Relaxed structures: PdNi3Ag2Sn2

In PdNi3Ag2Sn2, every Pd atom was replaced by Co, Cu or Au. Each began in the structure of PdNi3Ag2Sn2, and the atoms and the lattice relaxed within its symmetry.

PdNi3Ag2Sn2 (Pm), relaxed in PBEsol (SIESTA):
{"group": "Pm", "cell": {"a": 4.578, "b": 4.402, "c": 5.89, "beta": 90.33}, "sites": [["Ag", "1a", 0.1844, 0, 0.7454], ["Ag", "1b", 0.2966, 0.5, 0.0031], ["Ni", "1a", 0.1865, 0, 0.2529], ["Ni", "1b", 0.7943, 0.5, 0.7505], ["Ni", "1b", 0.8231, 0.5, 0.2542], ["Pd", "1a", 0.6939, 0, 0.4921], ["Sn", "1a", 0.7072, 0, 0.0204], ["Sn", "1b", 0.314, 0.5, 0.4814]]}

CoNi3Ag2Sn2 (Pm), spin-polarized, relaxed in PBEsol (SIESTA):
{"group": "Pm", "cell": {"a": 4.626, "b": 4.345, "c": 5.696, "beta": 90.07}, "sites": [["Ag", "1a", 0.1654, 0, 0.2647], ["Ag", "1b", 0.2974, 0.5, 0.0021], ["Co", "1a", 0.6888, 0, 0.5106], ["Ni", "1a", 0.1717, 0, 0.7347], ["Ni", "1b", 0.8025, 0.5, 0.2666], ["Ni", "1b", 0.8373, 0.5, 0.7253], ["Sn", "1a", 0.6976, 0, 0.9768], ["Sn", "1b", 0.3393, 0.5, 0.5192]]}

CuNi3Ag2Sn2 (Pmm2), relaxed in PBEsol (SIESTA) (doubtful: it relaxed to a cell whose proportions differ from the given one's by over 8%):
{"group": "Pmm2", "cell": {"a": 4.193, "b": 4.24, "c": 6.506}, "sites": [["Ag", "1a", 0, 0, 0.2595], ["Ag", "1b", 0, 0.5, 0.9907], ["Cu", "1c", 0.5, 0, 0.5154], ["Ni", "1a", 0, 0, 0.7357], ["Ni", "1d", 0.5, 0.5, 0.2724], ["Ni", "1d", 0.5, 0.5, 0.7334], ["Sn", "1b", 0, 0.5, 0.5175], ["Sn", "1c", 0.5, 0, 0.9754]]}

AuNi3Ag2Sn2 (Pmm2), relaxed in PBEsol (SIESTA) (doubtful: it relaxed to a cell whose proportions differ from the given one's by over 8%):
{"group": "Pmm2", "cell": {"a": 4.345, "b": 4.356, "c": 6.386}, "sites": [["Ag", "1a", 0, 0, 0.7527], ["Ag", "1c", 0.5, 0, 0.0097], ["Au", "1b", 0, 0.5, 0.4896], ["Ni", "1a", 0, 0, 0.2511], ["Ni", "1d", 0.5, 0.5, 0.251], ["Ni", "1d", 0.5, 0.5, 0.7457], ["Sn", "1b", 0, 0.5, 0.0202], ["Sn", "1c", 0.5, 0, 0.4801]]}
